Relaxed structures: Ta2V2Cr7WMo4

In Ta2V2Cr7WMo4, every W atom was replaced by Fe, Nb or Hf. Each began in the structure of Ta2V2Cr7WMo4, and the atoms and the lattice relaxed within its symmetry.

Ta2V2Cr7FeMo4 (I-42m), spin-polarized, relaxed in PBEsol (VASP):
{"group": "I-42m", "cell": {"a": 5.95, "c": 11.906}, "sites": [["Cr", "2b", 0, 0, 0.5], ["Cr", "4d", 0, 0.5, 0.25], ["Cr", "8i", 0.2479, 0.2479, 0.3766], ["Fe", "2a", 0, 0, 0], ["Mo", "8i", 0.2496, 0.2496, 0.6203], ["Ta", "4e", 0, 0, 0.2479], ["V", "4c", 0, 0.5, 0]]}

Ta2V2NbCr7Mo4 (I-42m), relaxed in PBEsol (VASP):
{"group": "I-42m", "cell": {"a": 6.023, "c": 12.058}, "sites": [["Cr", "2b", 0, 0, 0.5], ["Cr", "4d", 0, 0.5, 0.25], ["Cr", "8i", 0.2468, 0.2468, 0.3759], ["Mo", "8i", 0.2459, 0.2459, 0.6231], ["Nb", "2a", 0, 0, 0], ["Ta", "4e", 0, 0, 0.2509], ["V", "4c", 0, 0.5, 0]]}

Ta2V2HfCr7Mo4 (I-42m), relaxed in PBEsol (VASP):
{"group": "I-42m", "cell": {"a": 6.041, "c": 12.108}, "sites": [["Cr", "2b", 0, 0, 0.5], ["Cr", "4d", 0, 0.5, 0.25], ["Cr", "8i", 0.2445, 0.2445, 0.3749], ["Hf", "2a", 0, 0, 0], ["Mo", "8i", 0.2439, 0.2439, 0.624], ["Ta", "4e", 0, 0, 0.2503], ["V", "4c", 0, 0.5, 0]]}
